Computed properties of NdFe3B4 (Pm)

NdFe3B4 was derived from MnFe3B4 (Pm; itself made from FeB by substitution) by replacing Mn by Nd.

Method
PBE: plane-wave DFT (VASP), gave the structure
MACE-MPA-0: machine-learned potential, relaxed for itself

Computing times, on virtual CPUs of a shared server
Method | k-points | One run
PBE (VASP) | 9×13×7 | 9 min on 16 CPUs
MACE-MPA-0 | n/a | under 1 s on 1 CPU
One run is the wall time to compute the 8-atom cell from scratch, at fixed geometry with those k-points, plus any analysis of its bands, orbitals and charges, which differs between methods.

An atom moved by 1.1 Å as the cell relaxed, so its bonds may not be those that it was built with. The last PBE run on this cell left a force of 0.09 eV/Å, so it isn't at rest in the electronic state that this run found. The density of states is a broadened average over interpolated bands, and can be 20% or more from the value at the Fermi level itself. PBE: Without U the 4f levels lie too near the Fermi level. Bulk NdFe3B4 was computed with parallel spins. At its relaxed geometry under PBE, one antiparallel start ends within 15 meV per magnetic atom, so the true order is left open.

Structure
data_NdFe3B4
_symmetry_space_group_name_H-M 'Pm'
_symmetry_Int_Tables_number 6
_cell_length_a 4.192
_cell_length_b 3.047
_cell_length_c 6.573
_cell_angle_alpha 90
_cell_angle_beta 90.58
_cell_angle_gamma 90
loop_
_atom_site_label
_atom_site_fract_x
_atom_site_fract_y
_atom_site_fract_z
B1 0.1155 0.5 0.0572
B2 0.098 0 0.927
B3 0.3503 0 0.5367
B4 0.5864 0.5 0.5023
Nd1 0.6082 0 0.1587
Fe1 0.3024 0.5 0.7676
Fe2 0.837 0 0.6537
Fe3 0.1023 0.5 0.3968

Properties
Property | PBE | MACE-MPA-0
Formation energy (eV/atom) | −0.205 | −0.220
Spin moment per atom (μB) | 0.77 | n/a
Volume per atom (Å³) | 10.49 | 10.71
Bulk modulus (GPa) | n/a | 141
Density of states at E_F (states/eV per atom) | 0.87 | n/a

It has no band gap in PBE, and the states at the Fermi level are mainly Fe d and Nd f.

Stability
At 0 K, MACE-MPA-0 finds no imaginary vibration in a supercell of 32 atoms.